CaV2Al2O7 (C2/c)

The starting structure is that of CaAl4O7 (C2/c), with the Al on one of its sites replaced by V.

Method
VASP relaxed the atoms and the lattice in PBE+U, with PBE PAW potentials (O, Al, Ca_pv, V_pv), a 520 eV cutoff, Gaussian smearing of 0.05 eV, U = 3.25 eV on V d and 3×3×5 k-points along the computed cell's own vectors. r2SCAN was run once at that geometry, with no U, from the same starting spins. The spins are collinear and spin–orbit coupling is left out, so no moment has an orbital part. An atom's moment is the part within a sphere round it, so the atoms' moments needn't add up to the cell's. In a test, such moments on V to Ni lay typically 0.2 to 0.4 μB from measured ordered moments. In a test, a search of spin orders like the one below ended with antiparallel spins for three in four known antiferromagnets, and with parallel ones for seven in eight ferromagnets.

Computing times, on virtual CPUs of a shared Intel Xeon server
Method | k-points | Work | Runs | Total CPU time
PBE+U (VASP) | 3×3×5 | 1 cell of 24 atoms, relaxed | 7 | 3.7 h
r2SCAN (VASP) | 3×3×5 | 1 cell of 24 atoms, fixed geometry | 1 | 73 min
A total includes any relaxation, mostly from another method's geometry, and further runs for band edges, spin states, other properties or references, whose cells and meshes can differ.

The PBE+U formation energy is against the pure elements, each relaxed by the same method but with no U on V. It includes the fitted corrections of Wang et al. (2021) that the Materials Project uses: −0.687 eV for each O and −1.700 eV for each V. In a test on known compounds, such values lay typically 0.05 eV per atom from measured enthalpies, and over 0.18 in one case of ten. It doesn't show whether the crystal is stable against other compounds.

Structure
The crystal is monoclinic (C2/c). Its 24-atom cell in POSCAR format:
CaV2Al2O7
1.0
6.9153 -4.7455 -0.1664
6.9153 4.7455 -0.1664
-1.8015 0 5.15
O Al Ca V
14 4 2 4
Direct
0.6391 0.7585 0.0519
0.2415 0.3609 0.4481
0.3609 0.2415 0.9481
0.7585 0.6391 0.5519
0.3569 0.875 0.6311
0.125 0.6431 0.8689
0.6431 0.125 0.3689
0.875 0.3569 0.1311
0.1544 0.0691 0.0501
0.9309 0.8456 0.4499
0.4631 0.5369 0.25
0.5369 0.4631 0.75
0.0691 0.1544 0.5501
0.8456 0.9309 0.9499
0.2501 0.0805 0.8071
0.9195 0.7499 0.6929
0.7499 0.9195 0.1929
0.0805 0.2501 0.3071
0.8511 0.1489 0.75
0.1489 0.8511 0.25
0.5491 0.6723 0.6634
0.3277 0.4509 0.8366
0.4509 0.3277 0.3366
0.6723 0.5491 0.1634

Spin moments in μB, in the same order of atoms:
PBE+U: 0.02 −0.02 0.02 −0.02 −0.01 0.01 −0.01 0.01 0.00 0.00 0.00 0.00 0.00 0.00 0.00 0.00 0.00 0.00 0.00 0.00 1.88 −1.88 1.88 −1.88
r2SCAN: 0.02 −0.03 0.02 −0.03 −0.01 0.01 −0.01 0.01 0.00 0.00 0.00 0.00 0.00 0.00 0.00 0.00 0.00 0.00 0.00 0.00 1.80 −1.80 1.80 −1.80

Results
Property | Method and value
Net spin moment of the 24-atom cell | PBE+U gives 0.00 μB, r2SCAN gives 0.00 μB
Formation energy | PBE+U gives −3.038 eV/atom
Volume | PBE+U gives 13.97 Å³ per atom

In PBE+U the state given has antiparallel spins that cancel, and a gap at the computed k-points. Its spins started with sizes of 3 μB on V. The crystal was first relaxed from a start with parallel spins, and two other patterns of signs were then tried at that geometry. The lower lay 19 meV per atom of V below the first state, so it was relaxed in its turn and is the one given. The first had parallel spins, with a net moment of 8.00 μB for this cell. An order that wasn't tried may lie lower. The relaxation kept the symmetry of the atoms and their starting spins. Any distortions of under 0.02 Å were then averaged out.